Crystal record: Bi3InGa2N6 (P3m1)

This crystal was built from ScInN2 (P3m1; itself made from InN by substitution) by replacing 66.7% of the In by Ga in an ordered pattern, then replacing Sc by Bi.

The DFT code relaxed the cell in PBEsol, with the DFT code's soft PAW datasets, plane waves to 420 eV, Gaussian smearing of 0.1 eV. A copy was also relaxed with the machine-learned potential PET-OMAD-S.

Computing times, on virtual CPUs of a shared Intel Xeon (Granite Rapids) server
Method | k-points | One run
PBEsol | 10×10×2 | 2 min on 1 CPU
r2SCAN | 10×10×2 | 65 s on 1 CPU
PET-OMAD-S | n/a | under 1 s on 1 CPU
One run is the wall time to compute the 12-atom cell from scratch, at fixed geometry with those k-points, plus any analysis of its bands, orbitals and charges, which differs between methods.

An atom moved by 0.9 Å as the cell relaxed, so its bonds may not be those that it was built with. A machine-learned potential finds that this structure, once disturbed, distorts and gains at least 41 meV per atom. The density of states is a broadened average over interpolated bands, and can be 20% or more from the value at the Fermi level itself.

The crystal is trigonal (P3m1). Its primitive cell in extended XYZ format, in Å:
12
Lattice="3.4296 0 0 -1.7148 2.9702 0 0 0 19.0424" pbc="T T T"
N 0 0 4.711
N 1.715 0.99 2.243
N 0 0 12.145
N 1.715 0.99 8.459
N 0 0 18.37
N 1.715 0.99 15.926
Bi 0 0 9.576
Bi 1.715 0.99 5.834
Bi 1.715 0.99 13.288
Ga 0 0 2.728
Ga 0 0 16.396
In 1.715 0.99 0.007

Formation energy (eV/atom): PBEsol gives 0.300, PET-OMAD-S gives 0.273
Volume per atom (Å³): PBEsol gives 16.16, PET-OMAD-S gives 16.12
Density of states within 0.4 eV of E_F (states/eV per atom): PBEsol gives 0.24

It has no band gap in PBEsol, and the states at the Fermi level are mainly N p.

At 0 K, PET-OMAD-S finds it unstable, with imaginary vibration at the zone centre (down to 38i cm⁻¹). In PBEsol it is unstable against its elements.